Orthorhombic Lu2InGaN4 from first principles

This crystal was derived from Sc2InGaN4 (Amm2; itself made from InN by substitution) by replacing Sc by Y, then replacing Y by Lu.

How was it computed?
We optimised the atoms and lattice with plane-wave HSE06 in our DFT code, keeping the symmetry. For comparison we relaxed it with r2SCAN (our DFT code), the hybrid HSE12s+SOC (our DFT code) and the machine-learned potential PET-MAD-S 1.6+D3(BJ).

Computing times, on virtual CPUs of a shared AMD EPYC server
Method | k-points | One run
HSE06 (our DFT code) | 7×4×4 | 73 s on 2 CPUs
r2SCAN (our DFT code) | 7×4×4 | 46 s on 1 CPU
r2SCAN+D3(BJ)-ATM (our DFT code) | 7×4×4 | 27 s on 1 CPU
mBEEF (VASP) | 7×4×4 | not given
HSE12s+SOC (our DFT code) | 5×3×3 | 5.3 min on 2 CPUs
PET-MAD-S 1.6+D3(BJ) | n/a | under 1 s on 1 CPU
One run is the wall time to compute the 8-atom cell from scratch, at fixed geometry with those k-points, plus any analysis of its bands, orbitals and charges, which differs between methods. Semilocal runs correct the energies, forces and stresses of HSE12s+SOC (our DFT code) for a coarse k-mesh, and a single run's time leaves them out.

HSE12s is a refit of the screened hybrid HSE06, with more exact exchange of half the range.

Where are the atoms?
The crystal is orthorhombic (Amm2). Its primitive cell in extended XYZ format, in Å:
8
Lattice="3.5123 0 0 0 3.5188 4.8825 0 -3.5188 4.8825" pbc="T T T"
N 1.756 0 3.683
N 0 -1.88 6.022
N 0 1.88 6.022
N 1.756 0 8.669
Lu 1.756 -1.753 2.439
Lu 1.756 1.753 2.439
Ga 0 0 9.763
In 0 0 4.906

Lu has 4 N at 2.15 to 2.22 Å; In has 4 N at 2.14 to 2.19 Å; Ga has 4 N at 2.00 to 2.07 Å.

What is known of its stability?
At 0 K, HSE06 finds no imaginary vibration at the zone centre.

What does the calculation predict?
Property | HSE06 | r2SCAN | HSE12s+SOC | PET-MAD-S 1.6+D3(BJ)
Band gap (eV) | 1.85 | 1.21 | 1.93 | n/a
Formation energy (eV/atom) | −0.815 | −0.975 | n/a | −1.022
Volume per atom (Å³) | 15.09 | 15.00 | 14.98 | 14.75
Bulk modulus (GPa) | n/a | n/a | 145 | 141
Harmonic-mean electron mass (m_e) | n/a | 0.229 | 0.236 | n/a
Harmonic-mean hole mass (m_e) | n/a | 1.17 | 0.97 | n/a
Shear modulus (GPa) | n/a | n/a | 49 | 42
Debye temperature from elasticity (K) | n/a | n/a | 332 | 308

In HSE06 the gap is indirect.